Relaxed structures: Pt7Cu

In Pt7Cu, one Cu atom in 4 was replaced by Ga or In. All runs used one cell of 32 atoms, in which the atoms and the lattice relaxed.

Pt7Cu (Fm-3m), relaxed in HSE12s (our DFT code):
{"group": "Fm-3m", "cell": {"a": 7.773}, "sites": [["Cu", "4b", 0, 0, 0.5], ["Pt", "4a", 0, 0, 0], ["Pt", "24d", 0, 0.25, 0.25]]}

Ga substituting for Cu in Pt7Cu (Fm-3m), 1 in 4, relaxed in r2SCAN (our DFT code):
{"group": "Pm-3m", "cell": {"a": 7.816}, "sites": [["Cu", "3d", 0, 0, 0.5], ["Ga", "1b", 0.5, 0.5, 0.5], ["Pt", "1a", 0, 0, 0], ["Pt", "3c", 0, 0.5, 0.5], ["Pt", "12i", 0, 0.2497, 0.2497], ["Pt", "12j", 0.2497, 0.2497, 0.5]]}

Ga substituting for Cu in Pt7Cu (Fm-3m), 1 in 4, relaxed in PBEsol (our DFT code):
{"group": "Pm-3m", "cell": {"a": 7.774}, "sites": [["Cu", "3d", 0, 0, 0.5], ["Ga", "1b", 0.5, 0.5, 0.5], ["Pt", "1a", 0, 0, 0], ["Pt", "3c", 0, 0.5, 0.5], ["Pt", "12i", 0, 0.2497, 0.2497], ["Pt", "12j", 0.2494, 0.2494, 0.5]]}

Ga substituting for Cu in Pt7Cu (Fm-3m), 1 in 4, relaxed in BEEF-vdW (VASP):
{"group": "Pm-3m", "cell": {"a": 7.926}, "sites": [["Cu", "3d", 0, 0, 0.5], ["Ga", "1b", 0.5, 0.5, 0.5], ["Pt", "1a", 0, 0, 0], ["Pt", "3c", 0, 0.5, 0.5], ["Pt", "12i", 0, 0.2497, 0.2497], ["Pt", "12j", 0.2497, 0.2497, 0.5]]}

Ga substituting for Cu in Pt7Cu (Fm-3m), 1 in 4, relaxed in HSE06 (our DFT code):
{"group": "Pm-3m", "cell": {"a": 7.795}, "sites": [["Cu", "3d", 0, 0, 0.5], ["Ga", "1b", 0.5, 0.5, 0.5], ["Pt", "1a", 0, 0, 0], ["Pt", "3c", 0, 0.5, 0.5], ["Pt", "12i", 0, 0.2495, 0.2495], ["Pt", "12j", 0.2499, 0.2499, 0.5]]}

Ga substituting for Cu in Pt7Cu (Fm-3m), 1 in 4, relaxed in HSE12s (our DFT code):
{"group": "Pm-3m", "cell": {"a": 7.782}, "sites": [["Cu", "3d", 0, 0, 0.5], ["Ga", "1b", 0.5, 0.5, 0.5], ["Pt", "1a", 0, 0, 0], ["Pt", "3c", 0, 0.5, 0.5], ["Pt", "12i", 0, 0.2495, 0.2495], ["Pt", "12j", 0.25, 0.25, 0.5]]}

In substituting for Cu in Pt7Cu (Fm-3m), 1 in 4, relaxed in r2SCAN (our DFT code):
{"group": "Pm-3m", "cell": {"a": 7.841}, "sites": [["Cu", "3d", 0, 0, 0.5], ["In", "1b", 0.5, 0.5, 0.5], ["Pt", "1a", 0, 0, 0], ["Pt", "3c", 0, 0.5, 0.5], ["Pt", "12i", 0, 0.249, 0.249], ["Pt", "12j", 0.246, 0.246, 0.5]]}

In substituting for Cu in Pt7Cu (Fm-3m), 1 in 4, relaxed in PBEsol (our DFT code):
{"group": "Pm-3m", "cell": {"a": 7.798}, "sites": [["Cu", "3d", 0, 0, 0.5], ["In", "1b", 0.5, 0.5, 0.5], ["Pt", "1a", 0, 0, 0], ["Pt", "3c", 0, 0.5, 0.5], ["Pt", "12i", 0, 0.249, 0.249], ["Pt", "12j", 0.2459, 0.2459, 0.5]]}

In substituting for Cu in Pt7Cu (Fm-3m), 1 in 4, relaxed in BEEF-vdW (VASP):
{"group": "Pm-3m", "cell": {"a": 7.952}, "sites": [["Cu", "3d", 0, 0, 0.5], ["In", "1b", 0.5, 0.5, 0.5], ["Pt", "1a", 0, 0, 0], ["Pt", "3c", 0, 0.5, 0.5], ["Pt", "12i", 0, 0.2489, 0.2489], ["Pt", "12j", 0.246, 0.246, 0.5]]}

In substituting for Cu in Pt7Cu (Fm-3m), 1 in 4, relaxed in HSE06 (our DFT code):
{"group": "Pm-3m", "cell": {"a": 7.82}, "sites": [["Cu", "3d", 0, 0, 0.5], ["In", "1b", 0.5, 0.5, 0.5], ["Pt", "1a", 0, 0, 0], ["Pt", "3c", 0, 0.5, 0.5], ["Pt", "12i", 0, 0.2487, 0.2487], ["Pt", "12j", 0.2463, 0.2463, 0.5]]}

In substituting for Cu in Pt7Cu (Fm-3m), 1 in 4, relaxed in HSE12s (our DFT code):
{"group": "Pm-3m", "cell": {"a": 7.806}, "sites": [["Cu", "3d", 0, 0, 0.5], ["In", "1b", 0.5, 0.5, 0.5], ["Pt", "1a", 0, 0, 0], ["Pt", "3c", 0, 0.5, 0.5], ["Pt", "12i", 0, 0.2487, 0.2487], ["Pt", "12j", 0.2465, 0.2465, 0.5]]}
